Au3Ga3Se5Te (Cm)

Au3Ga3Se5Te was modelled from In3Ga3Se5Te (Cm; itself made from InSe by substitution) by replacing In by Au.

How was it computed?
The geometry is from PBE+D3(BJ) (420 eV cutoff) under symmetry constraints.

Computing times, on virtual CPUs of a shared Intel Xeon (Granite Rapids) server
Method | k-points | One run
PBE+D3(BJ) | 8×4×8 | 4.4 min on 4 CPUs
One run is the wall time to compute the 12-atom cell from scratch, at fixed geometry with those k-points, plus any analysis of its bands, orbitals and charges, which differs between methods.

An atom moved by 0.9 Å as the cell relaxed, so its bonds may not be those that it was built with. The cell's proportions changed by 29% as it relaxed. The density of states is a broadened average over interpolated bands, and can be 20% or more from the value at the Fermi level itself.

Where are the atoms?
The crystal is monoclinic (Cm). Its primitive cell in extended XYZ format, in Å:
12
Lattice="0 4.0119 0 -2.8276 0 7.869 8.9374 -2.006 1.1817" pbc="T T T"
Ga 8.717 2.006 1.304
Ga 2.674 0 6.938
Ga 1.668 2.006 3.172
Se 1.165 2.006 0.715
Se 6.972 0 4.078
Se 5.905 2.006 6.782
Se 2.265 2.006 8.358
Se 0.377 0 6.151
Au 6.516 2.006 2.518
Au 4.731 0 5.554
Au -0.269 2.006 4.734
Te 3.409 0 3.242

What does the calculation predict?
Formation energy (eV/atom): PBE+D3(BJ) gives −0.131
Volume per atom (Å³): PBE+D3(BJ) gives 24.63
Density of states within 0.4 eV of E_F (states/eV per atom): PBE+D3(BJ) gives 0.31

It has no band gap in PBE+D3(BJ).